Computed properties of Li2Ga2SSe3 (P3m1)

Li2Ga2SSe3 was modelled from In2Ga2SSe3 (P3m1; itself made from GaSe by substitution) by replacing In by Li.

Structure relaxed by PBE+D3(BJ) in our DFT code.

Computing times, on virtual CPUs of a shared Intel Xeon (Granite Rapids) server
Method | k-points | One run
PBE+D3(BJ) (our DFT code) | 11×11×2 | 56 s on 1 CPU
One run is the wall time to compute the 8-atom cell from scratch, at fixed geometry with those k-points, plus any analysis of its bands, orbitals and charges, which differs between methods.

An atom moved by 1.6 Å as the cell relaxed, so its bonds may not be those that it was built with. A machine-learned potential finds that this structure, once disturbed, distorts and gains at least 267 meV per atom. The density of states is a broadened average over interpolated bands, and can be 20% or more from the value at the Fermi level itself. The orbitals' densities at the program's own Fermi level add up to more than the PBE+D3(BJ) density of states. Two such values in three are over 10% too low, and some by half. The formation energy's elemental references include the S8 molecule.

The crystal is trigonal (P3m1). Its primitive cell in POSCAR format:
Li2Ga2SSe3
1.0
3.7168 0 0
-1.8584 3.2189 0
0 0 13.0162
S Ga Se Li
1 2 3 2
Direct
0 0 0.3664
0.6667 0.3333 0.2198
0 0 0.7845
0.6667 0.3333 0.637
0 0 0.1183
0.6667 0.3333 0.8882
0 0 0.5531
0.6667 0.3333 0.4326

Method | Formation energy (eV/atom) | Volume per atom (Å³) | Density of states at E_F (states/eV per atom) | Highest phonon at Γ (cm⁻¹)
PBE+D3(BJ) | −0.592 | 19.47 | 0.12 | 442

It has no band gap in PBE+D3(BJ), and the states at the Fermi level are mainly Se p. Local-orbital optB88-vdW in the program SIESTA disagrees on the volume per atom, giving 21.08 Å³.

At 0 K, PBE+D3(BJ) finds it unstable, with imaginary vibration at the zone centre (down to 124i cm⁻¹).